Monoclinic Au2SnBi from first principles

This crystal was built from Au2SnBi (Pmmn) by rearranging the Sn and Bi atoms into a pattern of space group Cm.

r2SCAN: meta-GGA DFT (VASP), gave the structure
PBEsol: plane-wave DFT (VASP), relaxed for itself
PET-MAD-S 1.6: machine-learned potential, relaxed for itself

Computing times, on virtual CPUs of a shared Intel Xeon server
Method | k-points | One run
r2SCAN (VASP) | 5×5×5 | not given
r2SCAN (GPAW) | 5×5×5 | 16 min on 8 CPUs
PBEsol (VASP) | 5×5×5 | not given
PET-MAD-S 1.6 | n/a | under 1 s on 1 CPU
One run is the wall time to compute the 16-atom cell from scratch, at fixed geometry with those k-points, plus any analysis of its bands, orbitals and charges, which differs between methods.

The density of states is a broadened average over interpolated bands, and can be 20% or more from the value at the Fermi level itself.

Property | Method and value
Formation energy (eV/atom) | r2SCAN gives −0.075, PBEsol gives −0.137, PET-MAD-S 1.6 gives −0.057
Volume per atom (Å³) | r2SCAN gives 24.43, PBEsol gives 23.83, PET-MAD-S 1.6 gives 24.21
Bulk modulus (GPa) | PET-MAD-S 1.6 gives 73
Density of states within 0.4 eV of E_F (states/eV per atom) | r2SCAN gives 0.37, PBEsol gives 0.38

It has no band gap in r2SCAN. With 6×6×6 k-points in place of 5×5×5, r2SCAN gives a density of states within 0.4 eV of E_F of 0.40 states/eV per atom.

At 0 K, PET-MAD-S 1.6 finds no imaginary vibration at the zone centre. In r2SCAN another ordering, of space group Pmmn, lies 8 meV/atom lower.

The crystal is monoclinic, Cm (No. 8), with a = 11.185 Å, b = 8.965 Å, c = 9.591 Å, β = 125.6°. Its sites are Sn 4b (0.2911, 0.249, 0.084), 2a (0.4627, 0, 0.914), 2a (0.0368, 0, 0.582); Bi 2a (0.9546, 0, 0.915), 4b (0.2097, 0.250, 0.418), 2a (0.5414, 0, 0.578); Au 4b (0.2536, 0.231, 0.760), 2a (0.9969, 0, 0.253), 2a (0.4893, 0, 0.226), 4b (0.0056, 0.253, 0.758), 2a (0.2473, 0, 0.242), 2a (0.7439, 0, 0.236).